Relaxed structures: Sc2PtZn

Films of Sc2PtZn with (110) faces were cut to different thicknesses. Each has the bulk's composition, and bare surfaces. The in-plane lattice was held at the bulk's, and all atoms relaxed.

Sc2PtZn (Fm-3m), relaxed in PBEsol (GPAW):
{"group": "Fm-3m", "cell": {"a": 6.544}, "sites": [["Pt", "4b", 0, 0, 0.5], ["Sc", "8c", 0.25, 0.25, 0.25], ["Zn", "4a", 0, 0, 0]]}

The (110) surface of Sc2PtZn (Fm-3m), 4.6 Å film, relaxed in PBEsol (GPAW):
8
Lattice="4.6274 0 0 0 6.5441 0 0 0 15.3152" pbc="T T F"
Sc 0 1.563 6.433
Sc 0 4.981 6.433
Zn 2.314 3.272 6.574
Pt 2.314 0 6.933
Pt 0 3.272 8.382
Zn 0 0 8.741
Sc 2.314 1.709 8.883
Sc 2.314 4.836 8.883

The (110) surface of Sc2PtZn (Fm-3m), 6.9 Å film, relaxed in PBEsol (GPAW):
12
Lattice="4.6274 0 0 0 6.5441 0 0 0 17.6303" pbc="T T F"
Zn 2.314 3.272 6.397
Sc 0 1.594 6.492
Sc 0 4.95 6.492
Pt 2.314 0 6.813
Zn 0 0 8.815
Sc 2.314 1.677 8.815
Pt 0 3.272 8.815
Sc 2.314 4.867 8.815
Pt 2.314 0 10.817
Sc 0 1.594 11.138
Sc 0 4.95 11.138
Zn 2.314 3.272 11.233

The (110) surface of Sc2PtZn (Fm-3m), 9.3 Å film, relaxed in PBEsol (GPAW):
16
Lattice="4.6274 0 0 0 6.5441 0 0 0 19.9455" pbc="T T F"
Sc 0 1.602 6.394
Sc 0 4.942 6.394
Zn 2.314 3.272 6.528
Pt 2.314 0 6.846
Zn 0 0 8.621
Pt 0 3.272 8.561
Sc 2.314 1.666 8.874
Sc 2.314 4.878 8.874
Sc 0 1.606 11.072
Sc 0 4.938 11.072
Zn 2.314 3.272 11.324
Pt 2.314 0 11.384
Pt 0 3.272 13.1
Zn 0 0 13.417
Sc 2.314 1.67 13.551
Sc 2.314 4.874 13.551
